Magnetic moments of V2SnO6 (R3m)

The starting structure is that of PbNb2O6 (R3m), with Nb replaced by V, and Pb replaced by Sn.

Method
VASP relaxed the atoms and the lattice in PBE+U, with PBE PAW potentials (O, V_pv, Sn_d), a 520 eV cutoff, Gaussian smearing of 0.05 eV, U = 3.25 eV on V d and 3×3×3 k-points along the computed cell's own vectors. r2SCAN was run once at that geometry, with no U, from the same starting spins. The spins are collinear and spin–orbit coupling is left out, so no moment has an orbital part. An atom's moment is the part within a sphere round it, so the atoms' moments needn't add up to the cell's.

Computing times, on virtual CPUs of a shared server
Method | k-points | Work | Runs | Total CPU time
PBE+U (VASP) | 3×3×3 | 1 cell of 27 atoms, relaxed | 7 | 2.3 h
r2SCAN (VASP) | 3×3×3 | 1 cell of 27 atoms, fixed geometry | 1 | 49 min
A total includes any relaxation, mostly from another method's geometry, and further runs for band edges, spin states, other properties or references, whose cells and meshes can differ.

The atoms moved far, or the cell changed much in shape, as it relaxed. So its bonds may not be those of the starting structure. The PBE+U formation energy is against the pure elements, each relaxed by the same method but with no U on V. It includes the fitted corrections of Wang et al. (2021) that the Materials Project uses: −0.687 eV for each O and −1.700 eV for each V. In a test on known compounds, such values lay typically 0.05 eV per atom from measured enthalpies, and over 0.18 in one case of ten. It doesn't show whether the crystal is stable against other compounds.

Structure
The crystal is trigonal, R3m (No. 160, hexagonal axes), with a = 9.966 Å, c = 14.124 Å. These and the sites are of the conventional cell, and the computed one has 27 atoms.

Element | Site | Position | Spin moment in PBE+U (μB) | Spin moment in r2SCAN (μB)
O | 9b | 0.3157, 0.1579, 0.1946 | 0.00 | 0.00
O | 18c | 0.3365, 0.0135, 0.0356 | 0.00 | 0.00
O | 9b | 0.0907, 0.1814, 0.4890 | 0.00 | 0.00
O | 9b | 0.5626, 0.1253, 0.1829 | 0.00 | 0.00
O | 9b | 0.1598, 0.3197, 0.1896 | 0.00 | 0.00
V | 18c | 0.3451, 0.0029, 0.1504 | 0.00 | 0.00
Sn | 3a | 0, 0, 0.9382 | 0.00 | 0.00
Sn | 3a | 0, 0, 0.6028 | 0.00 | 0.00
Sn | 3a | 0, 0, 0.3739 | 0.00 | 0.00

Results
Net spin moment of the 27-atom cell: PBE+U gives 0.00 μB, r2SCAN gives 0.00 μB
Formation energy: PBE+U gives −2.172 eV/atom
Volume: PBE+U gives 15.00 Å³ per atom

In PBE+U the state given has no atom with a moment of 0.1 μB or more, and a gap at the computed k-points. Its spins started with sizes of 3 μB on V. The crystal was first relaxed from a start with parallel spins, and two other patterns of signs were then tried at that geometry. Both ended with much the same moments as the first. An order that wasn't tried may lie lower. The relaxation kept the symmetry of the atoms and their starting spins. Any distortions of under 0.02 Å were then averaged out.